Relaxed structures: CsPbBr3

A uniaxial stress strained CsPbBr3 along [010]. Positive strain is tensile. The atoms and the rest of the lattice relaxed, so that the only stress is the imposed one.

CsPbBr3 (Pnma), relaxed in r2SCAN (VASP):
{"group": "Pnma", "cell": {"a": 9.848, "b": 4.61, "c": 16.942}, "sites": [["Br", "4c", 0.0278, 0.75, 0.3878], ["Br", "4c", 0.164, 0.75, 0.9991], ["Br", "4c", 0.1989, 0.25, 0.2109], ["Cs", "4c", 0.0875, 0.25, 0.8282], ["Pb", "4c", 0.1638, 0.75, 0.5617]]}

CsPbBr3 (Pnma), -0.8% uniaxial strain along [010], relaxed in r2SCAN (VASP):
{"group": "Pnma", "cell": {"a": 9.893, "b": 4.573, "c": 16.966}, "sites": [["Br", "4c", 0.0286, 0.75, 0.3877], ["Br", "4c", 0.1636, 0.75, 0.9991], ["Br", "4c", 0.1999, 0.25, 0.2107], ["Cs", "4c", 0.0867, 0.25, 0.8281], ["Pb", "4c", 0.1635, 0.75, 0.5617]]}

CsPbBr3 (Pnma), -0.8% uniaxial strain along [010], relaxed in PBEsol (VASP):
{"group": "Pnma", "cell": {"a": 9.733, "b": 4.511, "c": 16.695}, "sites": [["Br", "4c", 0.03, 0.75, 0.3879], ["Br", "4c", 0.1606, 0.75, 0.9987], ["Br", "4c", 0.199, 0.25, 0.2129], ["Cs", "4c", 0.0853, 0.25, 0.8275], ["Pb", "4c", 0.1641, 0.75, 0.5613]]}

CsPbBr3 (Pnma), -1.6% uniaxial strain along [010], relaxed in r2SCAN (VASP):
{"group": "Pnma", "cell": {"a": 9.938, "b": 4.536, "c": 16.99}, "sites": [["Br", "4c", 0.0295, 0.75, 0.3877], ["Br", "4c", 0.163, 0.75, 0.9992], ["Br", "4c", 0.2008, 0.25, 0.2105], ["Cs", "4c", 0.0859, 0.25, 0.828], ["Pb", "4c", 0.1633, 0.75, 0.5616]]}

CsPbBr3 (Pnma), -1.6% uniaxial strain along [010], relaxed in PBEsol (VASP):
{"group": "Pnma", "cell": {"a": 9.777, "b": 4.474, "c": 16.717}, "sites": [["Br", "4c", 0.031, 0.75, 0.3877], ["Br", "4c", 0.1601, 0.75, 0.9988], ["Br", "4c", 0.2, 0.25, 0.2126], ["Cs", "4c", 0.0843, 0.25, 0.8274], ["Pb", "4c", 0.1637, 0.75, 0.5612]]}

CsPbBr3 (Pnma), -2.4% uniaxial strain along [010], relaxed in r2SCAN (VASP):
{"group": "Pnma", "cell": {"a": 9.982, "b": 4.499, "c": 17.013}, "sites": [["Br", "4c", 0.0302, 0.75, 0.3876], ["Br", "4c", 0.1624, 0.75, 0.9991], ["Br", "4c", 0.2016, 0.25, 0.2103], ["Cs", "4c", 0.0851, 0.25, 0.8279], ["Pb", "4c", 0.1631, 0.75, 0.5615]]}

CsPbBr3 (Pnma), -2.4% uniaxial strain along [010], relaxed in PBEsol (VASP):
{"group": "Pnma", "cell": {"a": 9.823, "b": 4.438, "c": 16.738}, "sites": [["Br", "4c", 0.0317, 0.75, 0.3877], ["Br", "4c", 0.1595, 0.75, 0.9987], ["Br", "4c", 0.201, 0.25, 0.2124], ["Cs", "4c", 0.0834, 0.25, 0.8273], ["Pb", "4c", 0.1635, 0.75, 0.5611]]}

CsPbBr3 (Pnma), -2.4% uniaxial strain along [010], other dimensions held, relaxed in r2SCAN (VASP):
{"group": "Pnma", "cell": {"a": 9.851, "b": 4.499, "c": 16.941}, "sites": [["Br", "4c", 0.0319, 0.75, 0.3866], ["Br", "4c", 0.1618, 0.75, 0.9992], ["Br", "4c", 0.1999, 0.25, 0.2108], ["Cs", "4c", 0.0868, 0.25, 0.8283], ["Pb", "4c", 0.1626, 0.75, 0.5618]]}

CsPbBr3 (Pnma), -2.4% uniaxial strain along [010], other dimensions held, relaxed in PBEsol (VASP):
{"group": "Pnma", "cell": {"a": 9.691, "b": 4.438, "c": 16.672}, "sites": [["Br", "4c", 0.0336, 0.75, 0.3866], ["Br", "4c", 0.1587, 0.75, 0.9988], ["Br", "4c", 0.1989, 0.25, 0.2129], ["Cs", "4c", 0.0854, 0.25, 0.8277], ["Pb", "4c", 0.1632, 0.75, 0.5615]]}
